Relaxed structures from a DFT study of interstitial Ti in CdS (F-43m)

They can include metastable forms and reference structures, such as a clean host or a free molecule. Learned potentials proposed many of the starting structures, and made any amorphous part.

A periodic cell (Cd27S27Ti, charge +4), relaxed in r2SCAN:
55
Lattice="-8.8163 0 8.8163 0 8.8163 8.8163 -8.8163 8.8163 0" pbc="T T T"
Cd -0.14 0.141 0.136
Cd -2.812 2.811 0.122
Cd -5.886 5.895 0.33
Cd -2.778 0.161 2.778
Cd -0.143 2.794 2.795
Cd -5.873 2.972 2.975
Cd -8.788 5.876 2.975
Cd -2.973 5.869 2.977
Cd -5.883 8.784 2.976
S -4.412 4.403 4.417
S -7.341 7.328 4.415
S -10.281 10.28 4.459
Cd -5.879 0.323 5.881
Cd -8.785 2.972 5.878
Cd -2.974 2.975 5.881
Cd -11.441 5.893 5.878
Cd -5.878 5.875 5.879
Cd -0.325 5.897 5.889
Cd -8.783 8.778 5.877
Cd -2.975 8.785 5.88
Cd -5.884 11.441 5.881
S -7.34 4.399 7.342
S -4.409 7.329 7.342
S -10.258 7.384 7.403
S -7.389 10.248 7.395
S -13.179 10.303 7.396
S -10.309 13.178 7.391
Cd -5.879 2.973 8.787
Cd -8.78 5.865 8.784
Cd -2.976 5.875 8.789
Cd -11.73 8.847 8.847
Cd -5.871 8.777 8.784
Cd -8.837 11.738 8.839
S -10.289 4.442 10.286
S -13.174 7.386 10.322
S -7.397 7.385 10.261
S -16.118 10.274 10.288
S -10.29 10.294 10.29
S -4.451 10.282 10.28
S -13.193 13.181 10.271
S -7.386 13.175 10.316
S -10.281 16.111 10.284
Cd -5.879 5.893 11.45
Cd -8.846 8.849 11.727
Cd -11.741 11.742 11.738
S -10.315 7.387 13.177
S -13.186 10.255 13.186
S -7.391 10.303 13.18
S -10.267 13.178 13.191
S -16.021 13.368 13.384
S -13.371 16.015 13.378
Ti -14.699 14.694 14.702
S -13.379 13.37 16.024
S -16.024 16.018 16.032
S -10.289 10.278 16.119

A periodic cell (Cd27S27Ti, charge +2, atomic moments summing to 1.7 μB), relaxed in r2SCAN:
55
Lattice="-8.8163 0 8.8163 0 8.8163 8.8163 -8.8163 8.8163 0" pbc="T T T"
Cd -2.9 2.898 0.036
Cd -0.055 0.071 0.064
Cd -5.894 5.889 0.188
Cd -2.887 0.067 2.885
Cd -0.038 2.895 2.901
Cd -5.872 2.968 2.942
Cd -2.953 5.861 2.944
Cd -5.883 8.793 2.948
Cd -8.804 5.89 2.953
S -4.411 4.405 4.41
S -7.342 7.334 4.413
S -10.279 10.279 4.428
Cd -5.88 0.239 5.878
Cd -8.804 2.961 5.887
Cd -2.947 2.965 5.866
Cd -11.562 5.883 5.873
Cd -5.875 5.883 5.879
Cd -0.196 5.884 5.883
Cd -8.813 8.79 5.87
Cd -2.938 8.791 5.89
Cd -5.877 11.517 5.878
S -7.335 4.4 7.345
S -4.402 7.331 7.348
S -10.26 7.352 7.386
S -7.374 10.227 7.381
S -13.185 10.314 7.383
S -10.3 13.192 7.378
Cd -5.878 2.963 8.812
Cd -8.796 5.854 8.806
Cd -2.945 5.887 8.809
Cd -11.738 8.829 8.828
Cd -5.862 8.787 8.812
Cd -8.822 11.735 8.82
S -10.283 4.402 10.286
S -13.194 7.358 10.301
S -7.372 7.352 10.27
S -16.139 10.282 10.295
S -10.283 10.279 10.285
S -4.425 10.283 10.282
S -13.187 13.193 10.276
S -7.381 13.197 10.299
S -10.283 16.151 10.291
Cd -5.864 5.88 11.571
Cd -8.828 8.827 11.735
Cd -11.739 11.738 11.751
S -10.305 7.357 13.187
S -13.186 10.232 13.197
S -7.382 10.315 13.184
S -10.264 13.194 13.2
S -16.116 13.23 13.277
S -13.26 16.142 13.272
Ti -14.7 14.706 14.701
S -10.285 10.281 16.148
S -13.273 13.231 16.118
S -16.133 16.149 16.124

A periodic cell (Cd27S27Ti, atomic moments summing to 2.9 μB), relaxed in r2SCAN:
55
Lattice="-8.8163 0 8.8163 0 8.8163 8.8163 -8.8163 8.8163 0" pbc="T T T"
Cd -2.931 5.872 2.95
Cd -5.866 2.942 2.953
S -4.401 4.402 4.416
S -7.331 7.318 4.4
S -10.298 10.29 4.395
Cd -8.815 8.814 5.789
Cd -5.868 5.872 5.887
Cd -11.752 11.759 5.882
Cd -11.581 6.07 6.054
Cd -6.052 11.567 6.059
S -7.333 4.376 7.338
S -4.384 7.324 7.348
S -13.24 10.291 7.336
S -10.292 13.232 7.343
S -10.178 7.445 7.458
S -7.45 10.171 7.453
Cd -8.824 0.028 8.81
Cd -8.823 5.78 8.812
Cd -11.848 8.814 8.82
Cd -5.79 8.818 8.817
Cd -8.812 11.838 8.823
Cd -14.678 11.764 8.852
Cd -11.751 14.687 8.854
S -7.465 7.448 10.168
S -10.183 10.171 10.183
S -10.297 4.375 10.302
S -13.236 7.318 10.305
S -16.156 10.279 10.294
S -4.391 10.292 10.3
S -7.329 13.23 10.306
S -10.274 16.168 10.285
S -13.219 13.225 10.391
Cd -6.073 6.064 11.565
Cd -11.576 11.567 11.583
Cd -14.682 8.833 11.77
Cd -8.818 8.818 11.842
Cd -17.599 11.763 11.773
Cd -8.841 14.688 11.76
Cd -11.762 17.606 11.761
S -10.287 7.324 13.25
S -7.335 10.292 13.243
S -13.224 10.374 13.227
S -16.061 13.224 13.233
Ti -13.243 13.246 13.208
S -10.398 13.232 13.217
S -13.231 16.061 13.22
Cd -11.767 8.839 14.684
Cd -8.853 11.776 14.671
Cd -17.598 14.688 14.7
Cd -14.69 17.606 14.688
S -13.233 13.232 16.054
S -10.297 10.296 16.155
S -16.165 16.168 16.176
Cd -11.78 11.776 17.599
Cd -14.691 14.688 17.611

A periodic cell (Cd27S27Ti, charge +1, atomic moments summing to 2.3 μB), relaxed in r2SCAN:
55
Lattice="-8.8163 0 8.8163 0 8.8163 8.8163 -8.8163 8.8163 0" pbc="T T T"
Cd -5.877 2.956 2.942
Cd -2.939 5.876 2.945
Cd -11.755 8.818 2.943
S -4.407 4.405 4.41
S -7.338 7.316 4.391
S -10.289 10.298 4.406
Cd -8.822 8.802 5.792
Cd -2.941 2.955 5.878
Cd -5.873 5.874 5.879
Cd -14.691 8.818 5.88
Cd -11.586 6.075 6.05
Cd -6.058 11.541 6.065
S -7.327 4.368 7.336
S -4.382 7.315 7.346
S -13.23 10.299 7.346
S -10.289 13.227 7.346
S -10.175 7.421 7.46
S -7.449 10.146 7.457
Cd -8.823 0.039 8.813
Cd -8.817 5.759 8.817
Cd -11.845 8.802 8.812
Cd -5.783 8.804 8.824
Cd -8.815 11.822 8.818
Cd -14.664 11.772 8.862
Cd -11.738 14.687 8.855
S -7.459 7.428 10.172
S -10.176 10.145 10.182
S -10.299 4.369 10.308
S -13.244 7.317 10.297
S -16.156 10.295 10.296
S -4.398 10.3 10.294
S -7.342 13.23 10.293
S -10.282 16.185 10.285
S -13.188 13.217 10.426
Cd -6.055 6.083 11.581
Cd -11.568 11.539 11.575
Cd -8.85 14.693 11.742
Cd -14.694 8.833 11.758
Cd -8.809 8.804 11.849
Cd -17.591 11.772 11.787
S -7.341 10.3 13.237
S -13.225 10.379 13.224
S -10.423 13.223 13.189
Ti -13.242 13.272 13.21
S -13.224 16.085 13.227
S -10.288 7.316 13.251
S -16.028 13.219 13.262
Cd -11.759 8.832 14.692
Cd -8.858 11.78 14.666
Cd -17.597 14.688 14.714
S -13.263 13.226 16.03
S -10.301 10.304 16.152
S -16.167 16.186 16.17
Cd -11.786 11.782 17.594
Cd -14.71 14.695 17.603

A periodic cell (Cd27S27Ti, charge +1, atomic moments summing to 1.1 μB), relaxed in r2SCAN:
55
Lattice="-8.8163 0 8.8163 0 8.8163 8.8163 -8.8163 8.8163 0" pbc="T T T"
Cd -2.888 2.889 0.049
Cd -0.058 0.075 0.065
Cd -5.895 5.886 0.16
Cd -2.886 0.078 2.879
Cd -0.041 2.88 2.896
Cd -5.878 2.97 2.941
Cd -8.807 5.89 2.95
Cd -2.954 5.864 2.946
Cd -5.881 8.786 2.938
S -4.412 4.406 4.412
S -7.345 7.336 4.411
S -10.284 10.28 4.436
Cd -5.876 0.254 5.876
Cd -8.803 2.959 5.883
Cd -2.945 2.965 5.871
Cd -11.578 5.881 5.87
Cd -5.875 5.886 5.88
Cd -0.179 5.886 5.885
Cd -8.823 8.785 5.872
Cd -2.935 8.79 5.888
Cd -5.884 11.49 5.871
S -7.334 4.401 7.345
S -10.27 7.345 7.387
S -4.399 7.332 7.351
S -7.386 10.22 7.389
S -13.18 10.319 7.389
S -10.298 13.2 7.377
Cd -5.873 2.965 8.816
Cd -8.793 5.859 8.811
Cd -2.944 5.884 8.816
Cd -11.742 8.825 8.828
Cd -5.866 8.783 8.817
Cd -8.824 11.742 8.821
S -10.279 4.412 10.292
S -13.198 7.348 10.29
S -7.366 7.348 10.283
S -16.13 10.281 10.29
S -10.284 10.279 10.286
S -4.436 10.287 10.282
S -13.192 13.201 10.285
S -7.378 13.205 10.293
S -10.285 16.152 10.291
Cd -5.86 5.884 11.598
Cd -8.827 8.824 11.738
Cd -11.741 11.742 11.751
S -10.3 7.355 13.19
S -13.181 10.224 13.184
S -7.384 10.318 13.179
S -10.267 13.198 13.2
S -16.121 13.219 13.279
S -13.251 16.173 13.272
Ti -14.684 14.697 14.697
S -10.284 10.283 16.141
S -13.278 13.196 16.106
S -16.128 16.173 16.115

A periodic cell (Cd27S27Ti, charge +3, atomic moments summing to 0.9 μB), relaxed in r2SCAN:
55
Lattice="-8.8163 0 8.8163 0 8.8163 8.8163 -8.8163 8.8163 0" pbc="T T T"
Cd -0.1 0.105 0.096
Cd -2.861 2.865 0.076
Cd -5.886 5.89 0.259
Cd -2.838 0.112 2.837
Cd -0.085 2.848 2.856
Cd -5.872 2.966 2.962
Cd -8.798 5.878 2.963
Cd -2.961 5.867 2.967
Cd -5.885 8.786 2.962
S -4.41 4.401 4.416
S -7.345 7.329 4.413
S -10.281 10.28 4.446
Cd -5.876 0.294 5.878
Cd -8.797 2.965 5.881
Cd -2.96 2.969 5.88
Cd -11.506 5.893 5.872
Cd -5.878 5.876 5.88
Cd -0.256 5.894 5.887
Cd -8.797 8.783 5.876
Cd -2.966 8.793 5.881
Cd -5.881 11.475 5.882
S -7.341 4.397 7.344
S -4.409 7.332 7.345
S -10.261 7.369 7.395
S -7.387 10.246 7.388
S -13.181 10.308 7.395
S -10.306 13.189 7.385
Cd -5.882 2.966 8.799
Cd -8.789 5.863 8.796
Cd -2.965 5.879 8.799
Cd -11.734 8.837 8.843
Cd -5.871 8.789 8.794
Cd -8.834 11.743 8.835
S -10.284 4.426 10.291
S -13.183 7.371 10.316
S -7.388 7.376 10.263
S -16.131 10.276 10.292
S -10.29 10.291 10.29
S -4.439 10.284 10.28
S -13.197 13.189 10.272
S -7.38 13.184 10.312
S -10.285 16.13 10.288
Cd -5.876 5.895 11.509
Cd -8.843 8.84 11.732
Cd -11.745 11.746 11.742
S -10.312 7.376 13.187
S -13.193 10.25 13.188
S -7.389 10.308 13.183
S -10.268 13.186 13.196
S -16.063 13.299 13.333
S -13.328 16.084 13.333
Ti -14.698 14.692 14.7
S -10.293 10.281 16.133
S -13.329 13.297 16.068
S -16.059 16.085 16.067

A periodic cell (Cd27S27Ti, charge +2, atomic moments summing to 1.7 μB), relaxed in r2SCAN:
55
Lattice="-8.8163 0 8.8163 0 8.8163 8.8163 -8.8163 8.8163 0" pbc="T T T"
Cd -5.928 3.023 3
Cd -8.732 5.831 2.983
Cd -11.76 8.806 3.109
S -4.354 4.392 4.404
S -7.303 7.329 4.425
S -10.236 10.262 4.408
Cd -8.725 3.018 5.798
Cd -5.88 5.803 5.843
Cd -11.733 5.89 5.866
Cd -0.003 5.86 5.855
Cd -14.676 8.807 5.872
Cd -8.803 8.788 5.888
Cd -11.749 11.693 5.864
S -10.277 7.33 7.34
S -13.22 10.254 7.338
S -7.345 10.293 7.312
S -10.25 13.152 7.29
S -7.323 4.395 7.372
S -4.332 7.367 7.399
Cd -11.743 3.193 8.795
Cd -14.677 5.898 8.803
Cd -8.803 5.905 8.805
Cd -17.451 8.821 8.775
Cd -11.744 8.81 8.806
Cd -6.024 8.835 8.819
Cd -14.694 11.695 8.81
Cd -8.813 11.726 8.811
Cd -11.76 14.418 8.802
Ti -2.873 8.822 8.854
S -4.343 10.29 10.241
S -10.326 16.091 10.231
S -10.233 4.436 10.31
S -13.212 7.332 10.272
S -7.338 7.33 10.301
S -16.157 10.262 10.314
S -10.278 10.269 10.275
S -13.269 13.152 10.312
S -7.333 13.212 10.251
Cd -11.743 5.901 11.735
Cd -14.667 8.792 11.739
Cd -8.816 8.824 11.732
Cd -11.736 11.731 11.74
Cd -17.62 11.756 11.755
Cd -14.706 14.672 11.751
S -10.254 7.328 13.202
S -13.247 10.298 13.198
S -7.328 10.266 13.21
S -16.171 13.215 13.212
S -10.282 13.216 13.206
S -13.244 16.12 13.225
Cd -11.744 8.83 14.506
Cd -14.709 11.77 14.664
S -13.255 13.252 16.107
S -16.147 16.125 16.12
S -10.315 10.292 16.179

A periodic cell (Cd27S27Ti, charge +1, atomic moments summing to 2.2 μB), relaxed in r2SCAN:
55
Lattice="-8.8163 0 8.8163 0 8.8163 8.8163 -8.8163 8.8163 0" pbc="T T T"
Cd -2.951 5.851 2.899
S -4.428 4.367 4.337
S -10.363 10.299 4.317
S -7.432 7.341 4.392
Ti -5.846 8.698 5.749
Cd -2.997 2.914 5.834
Cd -5.931 5.672 5.821
Cd -9.095 8.784 5.814
S -7.306 10.156 7.194
S -7.391 4.362 7.344
S -10.368 7.285 7.34
S -4.446 7.372 7.299
S -13.258 10.249 7.292
S -10.294 13.166 7.271
Cd -5.879 2.908 8.76
Cd -8.855 5.863 8.779
Cd -11.828 8.793 8.774
Cd -8.87 11.721 8.776
Cd -11.713 14.613 8.785
Cd -5.914 14.662 8.752
Cd -5.899 8.802 8.959
S -13.245 7.271 10.234
S -10.306 10.222 10.227
S -16.198 10.291 10.231
S -13.246 13.201 10.225
S -7.364 13.159 10.21
S -10.303 16.145 10.218
S -10.302 4.395 10.253
S -7.392 7.295 10.266
S -4.404 10.293 10.261
Cd -14.725 8.784 11.535
Cd -11.725 11.771 11.643
Cd -8.885 14.602 11.628
Cd -8.849 2.933 11.703
Cd -5.882 5.862 11.708
Cd -8.838 8.791 11.728
Cd -2.972 8.773 11.694
Cd -5.918 11.719 11.717
S -16.196 13.212 13.15
S -10.281 7.284 13.179
S -13.23 10.24 13.226
S -7.374 10.252 13.18
S -10.305 13.187 13.181
S -13.246 16.137 13.172
Cd -5.903 8.793 14.633
Cd -8.817 11.74 14.636
Cd -14.697 11.91 14.641
Cd -11.794 14.672 14.623
Cd -8.811 5.852 14.661
Cd -11.545 8.822 14.679
S -13.211 13.21 16.147
S -16.171 16.132 16.112
S -10.243 10.303 16.175
Cd -11.754 11.755 17.61
Cd -17.613 17.597 17.588

A periodic cell (Cd27S27Ti, charge +1, atomic moments summing to 2.3 μB), relaxed in r2SCAN:
55
Lattice="-8.8163 0 8.8163 0 8.8163 8.8163 -8.8163 8.8163 0" pbc="T T T"
Cd -2.941 0.042 2.948
Cd -8.82 5.948 2.941
Cd -3.075 5.738 3.124
S -7.352 7.412 4.399
S -10.266 10.308 4.409
S -4.52 4.353 4.485
Cd -2.852 3.02 5.848
Cd -11.727 5.932 5.934
Cd -5.882 5.999 5.872
Cd -8.805 8.859 5.917
S -7.265 4.349 7.237
S -13.395 10.493 7.175
S -4.413 7.385 7.375
S -7.343 10.343 7.352
S -10.279 13.259 7.385
S -10.275 7.405 7.496
Cd -11.979 9.191 8.585
Cd -8.637 5.726 8.676
Cd -8.814 0.047 8.837
Cd -11.776 2.98 8.814
Cd -2.938 5.935 8.834
Cd -5.915 8.854 8.82
Cd -5.904 3.014 8.905
Cd -14.635 5.935 8.857
Cd -8.809 11.779 8.851
Ti -10.424 7.517 10.138
S -10.317 4.536 10.26
S -13.068 7.41 10.299
S -7.465 7.389 10.271
S -10.288 10.226 10.305
S -16.161 10.314 10.317
S -4.409 10.294 10.279
S -13.213 13.269 10.311
S -7.352 13.291 10.287
S -10.29 16.211 10.293
Cd -8.84 3.01 11.739
Cd -5.903 5.936 11.744
Cd -5.896 11.784 11.674
Cd -14.647 8.862 11.768
Cd -11.746 11.789 11.777
Cd -8.67 8.952 11.964
S -10.327 7.385 13.168
S -13.226 10.342 13.248
S -16.198 13.291 13.213
S -10.291 13.288 13.225
S -13.207 16.171 13.229
S -7.27 10.393 13.31
Cd -8.837 5.933 14.712
Cd -11.781 8.864 14.711
Cd -14.718 11.835 14.681
Cd -8.903 11.785 14.687
Cd -14.715 17.57 14.684
S -10.296 10.304 16.186
S -13.227 13.268 16.167
S -16.163 16.176 16.205

A periodic cell (Cd64S64Ti, charge +4), relaxed in r2SCAN:
129
Lattice="-11.755 0 11.755 0 11.755 11.755 -11.755 11.755 0" pbc="T T T"
Cd -0.212 0.215 0.21
Cd -5.669 5.672 0.204
Cd -8.82 8.829 0.347
Cd -2.935 0 2.935
Cd -5.877 2.944 2.933
Cd -8.81 5.872 2.999
Cd -11.764 8.82 3.001
Cd -5.868 8.812 3.001
Cd -8.819 11.766 3.002
S -4.404 4.404 4.406
S -7.347 7.347 4.42
S -10.282 10.281 4.419
S -13.226 13.226 4.406
Cd -5.649 0.229 5.651
Cd -0.214 5.663 5.662
Cd -8.81 3.002 5.868
Cd -11.747 5.885 5.883
Cd -5.876 5.878 5.878
Cd -14.633 8.821 5.87
Cd -8.816 8.817 5.899
Cd -2.998 8.812 5.87
Cd -5.884 11.748 5.884
Cd -11.755 11.756 5.877
Cd -8.82 14.635 5.872
Cd -14.69 14.697 5.881
S -10.287 7.342 7.344
S -13.212 10.281 7.35
S -7.343 10.285 7.345
S -10.283 13.211 7.35
S -7.347 4.417 7.35
S -4.417 7.347 7.35
S -16.156 13.227 7.387
S -13.223 16.161 7.387
Cd -8.816 0.348 8.819
Cd -11.763 3.002 8.817
Cd -5.867 3.003 8.815
Cd -14.633 5.873 8.818
Cd -8.815 5.9 8.816
Cd -2.997 5.873 8.815
Cd -17.294 8.827 8.815
Cd -11.732 8.817 8.815
Cd -5.898 8.817 8.817
Cd -0.344 8.829 8.823
Cd -8.815 11.733 8.816
Cd -14.63 11.763 8.814
Cd -3.001 11.766 8.818
Cd -11.76 14.633 8.814
Cd -5.872 14.635 8.818
Cd -8.819 17.299 8.818
S -10.281 4.416 10.283
S -13.211 7.347 10.282
S -7.342 7.342 10.288
S -16.117 10.332 10.336
S -10.287 10.285 10.288
S -4.416 10.281 10.283
S -13.224 13.225 10.306
S -7.348 13.21 10.283
S -19.053 13.267 10.334
S -10.329 16.119 10.332
S -16.157 16.16 10.307
S -13.265 19.058 10.332
Cd -5.883 5.885 11.749
Cd -8.814 8.817 11.733
Cd -11.746 11.747 11.749
Cd -14.694 2.942 11.751
Cd -8.818 3.002 11.765
Cd -11.754 5.877 11.754
Cd -14.631 8.811 11.762
Cd -3 8.82 11.765
Cd -17.596 11.792 11.791
Cd -5.875 11.755 11.754
Cd -8.81 14.633 11.761
Cd -14.69 14.696 11.765
Cd -11.783 17.605 11.787
S -13.226 4.404 13.225
S -10.282 7.347 13.212
S -16.161 7.384 13.225
S -13.225 10.301 13.227
S -7.347 10.281 13.213
S -22.001 13.225 13.227
S -16.148 13.238 13.24
S -10.302 13.225 13.226
S -4.404 13.226 13.225
S -19.082 16.161 13.23
S -13.232 16.154 13.235
S -7.384 16.163 13.222
S -16.16 19.082 13.229
S -13.223 22.002 13.225
S -19.051 10.334 13.272
S -10.328 19.057 13.269
Cd -8.819 5.873 14.635
Cd -11.76 8.811 14.633
Cd -5.87 8.821 14.635
Cd -8.81 11.763 14.632
Cd -11.753 2.94 14.693
Cd -14.694 5.879 14.691
Cd -14.692 11.763 14.694
Cd -17.623 14.696 14.697
Cd -11.761 14.696 14.691
Cd -14.693 17.624 14.694
S -10.332 10.331 16.119
S -13.236 13.238 16.149
S -19.061 19.061 16.125
S -13.227 7.383 16.159
S -16.159 10.302 16.161
S -19.082 13.227 16.164
S -7.382 13.228 16.156
S -22.002 16.159 16.162
S -16.154 16.155 16.155
S -10.302 16.16 16.16
S -13.227 19.082 16.162
S -16.157 22.003 16.159
Cd -8.815 8.827 17.299
Cd -11.788 11.793 17.596
Cd -14.695 14.697 17.622
Cd -17.604 17.606 17.603
S -13.267 10.334 19.053
S -16.162 13.227 19.082
S -10.33 13.267 19.054
S -19.059 16.123 19.059
S -13.227 16.161 19.082
S -16.123 19.06 19.06
S -21.891 19.256 19.26
S -19.253 21.892 19.258
Ti -20.573 20.574 20.579
S -19.254 19.255 21.896
S -21.893 21.896 21.899
S -13.227 13.226 22
S -16.162 16.161 22

A periodic cell (Cd64S64Ti, charge +2, atomic moments summing to 1.7 μB), relaxed in r2SCAN:
129
Lattice="-11.755 0 11.755 0 11.755 11.755 -11.755 11.755 0" pbc="T T T"
Cd -0.051 0.054 0.048
Cd -2.941 2.938 0.008
Cd -5.84 5.832 0.039
Cd -8.827 8.821 0.226
Cd -2.94 0.008 2.94
Cd -5.871 2.938 2.937
Cd -0.007 2.938 2.942
Cd -2.94 5.862 2.938
Cd -8.806 5.863 2.965
Cd -11.774 8.828 2.969
Cd -5.863 8.799 2.967
Cd -8.828 11.766 2.968
S -4.409 4.402 4.41
S -7.349 7.342 4.41
S -10.286 10.28 4.41
S -13.223 13.219 4.41
Cd -5.831 0.05 5.832
Cd -0.041 5.829 5.838
Cd -2.938 2.937 5.871
Cd -8.805 2.976 5.855
Cd -11.75 5.885 5.882
Cd -5.879 5.877 5.876
Cd -14.663 8.827 5.861
Cd -8.817 8.814 5.885
Cd -2.972 8.797 5.857
Cd -11.756 11.749 5.877
Cd -5.884 11.742 5.882
Cd -8.828 14.651 5.859
S -7.347 4.408 7.346
S -10.285 7.343 7.347
S -4.412 7.341 7.346
S -13.221 10.279 7.349
S -7.347 10.278 7.347
S -10.285 13.21 7.347
S -16.166 13.215 7.357
S -13.217 16.161 7.356
Cd -8.819 0.251 8.816
Cd -11.776 2.975 8.827
Cd -5.857 2.975 8.804
Cd -14.664 5.861 8.83
Cd -8.816 5.885 8.816
Cd -2.969 5.861 8.803
Cd -17.405 8.816 8.813
Cd -11.747 8.813 8.817
Cd -5.886 8.813 8.816
Cd -0.232 8.817 8.819
Cd -8.816 11.741 8.816
Cd -14.664 11.763 8.807
Cd -2.969 11.765 8.826
Cd -11.775 14.65 8.804
Cd -5.857 14.651 8.83
Cd -8.817 17.385 8.816
S -10.284 4.408 10.285
S -13.219 7.341 10.287
S -7.347 7.343 10.285
S -16.127 10.306 10.32
S -10.284 10.278 10.286
S -4.41 10.279 10.284
S -13.226 13.214 10.296
S -7.345 13.21 10.287
S -19.067 13.265 10.32
S -10.316 16.108 10.318
S -16.16 16.161 10.295
S -13.259 19.067 10.317
Cd -5.882 5.884 11.75
Cd -8.815 8.813 11.748
Cd -8.828 2.975 11.776
Cd -11.753 5.875 11.756
Cd -14.661 8.796 11.774
Cd -2.969 8.827 11.772
Cd -11.749 11.742 11.75
Cd -5.876 11.748 11.756
Cd -17.615 11.77 11.772
Cd -8.803 14.65 11.775
Cd -14.694 14.69 11.756
Cd -11.771 17.606 11.767
S -13.223 4.402 13.224
S -16.17 7.343 13.219
S -10.283 7.341 13.222
S -13.224 10.283 13.227
S -7.346 10.278 13.223
S -22.033 13.218 13.222
S -16.157 13.224 13.23
S -10.294 13.214 13.228
S -4.409 13.22 13.224
S -19.092 16.162 13.229
S -13.23 16.152 13.229
S -7.355 16.163 13.217
S -16.161 19.092 13.227
S -13.22 22.035 13.219
S -19.072 10.308 13.257
S -10.32 19.068 13.256
Cd -8.826 5.861 14.667
Cd -11.771 8.796 14.664
Cd -5.859 8.826 14.665
Cd -14.694 11.751 14.693
Cd -8.805 11.764 14.665
Cd -17.631 14.691 14.694
Cd -11.756 14.691 14.692
Cd -14.693 17.63 14.693
S -10.316 10.305 16.13
S -19.068 19.066 16.132
S -13.219 7.342 16.169
S -16.164 10.284 16.16
S -19.093 13.215 16.16
S -13.231 13.224 16.155
S -7.355 13.216 16.167
S -22.032 16.163 16.172
S -16.156 16.152 16.158
S -10.296 16.163 16.158
S -13.227 19.093 16.162
S -16.169 22.034 16.172
Cd -8.81 8.814 17.407
Cd -11.773 11.77 17.612
Cd -14.694 14.69 17.631
Cd -17.615 17.606 17.621
S -13.261 10.308 19.066
S -16.161 13.215 19.092
S -10.321 13.265 19.065
S -19.07 16.109 19.072
S -13.228 16.162 19.092
S -21.998 19.125 19.147
S -16.128 19.067 19.073
S -19.14 22.01 19.144
Ti -20.574 20.576 20.572
S -13.223 13.218 22.031
S -16.171 16.163 22.034
S -19.147 19.128 21.997
S -22.007 22.014 22

A periodic cell (Cd64S64Ti, charge +1, atomic moments summing to 2.3 μB), relaxed in r2SCAN:
129
Lattice="-11.755 0 11.755 0 11.755 11.755 -11.755 11.755 0" pbc="T T T"
Cd -0.01 0.015 0.009
Cd -2.931 0.015 2.93
Cd -5.869 2.946 2.938
Cd -8.818 5.877 2.944
Cd -2.945 5.866 2.946
Cd -11.757 8.819 2.938
Cd -5.883 8.809 2.944
Cd -8.829 11.745 2.939
S -4.412 4.406 4.415
S -7.347 7.338 4.41
S -10.285 10.272 4.41
S -13.219 13.227 4.411
Cd -8.815 2.946 5.879
Cd -2.937 2.944 5.872
Cd -11.75 5.877 5.876
Cd -5.881 5.878 5.884
Cd -8.815 8.808 5.879
Cd -2.94 8.808 5.885
Cd -11.756 11.744 5.866
Cd -5.878 11.739 5.88
S -7.345 4.402 7.348
S -10.285 7.338 7.346
S -4.406 7.338 7.35
S -13.237 10.255 7.33
S -7.345 10.273 7.348
S -16.173 13.217 7.341
S -10.269 13.219 7.336
S -13.21 16.174 7.343
Cd -11.756 2.946 8.824
Cd -5.877 2.946 8.818
Cd -8.811 5.878 8.812
Cd -2.943 5.876 8.82
Cd -11.751 8.808 8.811
Cd -5.878 8.807 8.816
Cd -8.813 11.739 8.815
Cd -2.937 11.744 8.829
Cd -14.649 11.789 8.768
Cd -11.809 14.628 8.774
Cd -17.44 9.028 9.009
Cd -9.013 17.398 9.018
S -10.28 4.406 10.282
S -13.24 7.319 10.257
S -7.344 7.337 10.287
S -10.277 10.263 10.281
S -4.407 10.271 10.286
S -19.108 13.218 10.276
S -13.226 13.201 10.3
S -7.332 13.22 10.27
S -16.164 16.161 10.285
S -13.212 19.102 10.276
S -16.032 10.395 10.416
S -10.413 16.008 10.417
Cd -11.748 5.866 11.749
Cd -14.701 14.686 11.748
Cd -14.696 2.947 11.753
Cd -8.823 2.945 11.757
Cd -5.874 5.875 11.751
Cd -14.646 8.75 11.803
Cd -8.809 8.807 11.754
Cd -11.747 11.731 11.751
Cd -5.864 11.743 11.757
Cd -17.682 11.789 11.799
Cd -8.768 14.629 11.81
Cd -11.801 17.66 11.803
Cd -14.692 20.573 11.757
S -13.225 4.412 13.224
S -16.19 7.32 13.211
S -10.254 7.317 13.243
S -19.118 10.257 13.214
S -13.224 10.273 13.225
S -7.325 10.252 13.242
S -22.039 13.228 13.23
S -16.15 13.201 13.222
S -10.295 13.203 13.228
S -4.411 13.228 13.219
S -13.222 16.131 13.225
S -19.107 16.175 13.24
S -7.339 16.177 13.211
S -16.174 19.102 13.238
S -10.275 19.103 13.215
S -13.225 22.04 13.225
Cd -11.803 8.747 14.645
Cd -8.762 11.792 14.649
Cd -17.677 14.627 14.639
Cd -14.644 17.66 14.645
Cd -11.757 2.945 14.693
Cd -14.699 11.731 14.701
Cd -11.745 14.686 14.703
Cd -17.624 20.552 14.74
Cd -20.537 17.64 14.75
S -10.42 10.403 16.026
S -16.025 16.002 16.028
S -13.208 7.318 16.194
S -16.168 10.264 16.172
S -19.113 13.219 16.18
S -13.219 13.203 16.152
S -7.337 13.218 16.176
S -22.034 16.167 16.171
S -10.282 16.162 16.167
S -13.235 19.103 16.175
S -16.162 22.052 16.163
S -19.069 19.089 16.332
Cd -9.016 9.038 17.434
Cd -17.423 17.39 17.431
Cd -20.565 14.715 17.638
Cd -14.733 20.559 17.625
Cd -17.636 23.492 17.64
Cd -11.799 11.791 17.685
Cd -14.637 14.628 17.679
Cd -23.459 17.64 17.665
S -13.209 10.254 19.121
S -16.178 13.22 19.116
S -10.273 13.218 19.111
S -13.239 16.177 19.11
S -19.1 16.288 19.094
S -21.884 19.095 19.129
Ti -19.118 19.149 19.095
S -16.325 19.095 19.067
S -19.102 21.932 19.103
Cd -14.748 17.646 20.538
Cd -17.64 14.72 20.561
Cd -23.468 20.556 20.581
Cd -20.565 23.492 20.568
S -19.133 19.102 21.889
S -13.23 13.229 22.039
S -16.174 16.172 22.032
S -22.043 22.053 22.044
Cd -17.664 17.647 23.459
Cd -20.581 20.563 23.475
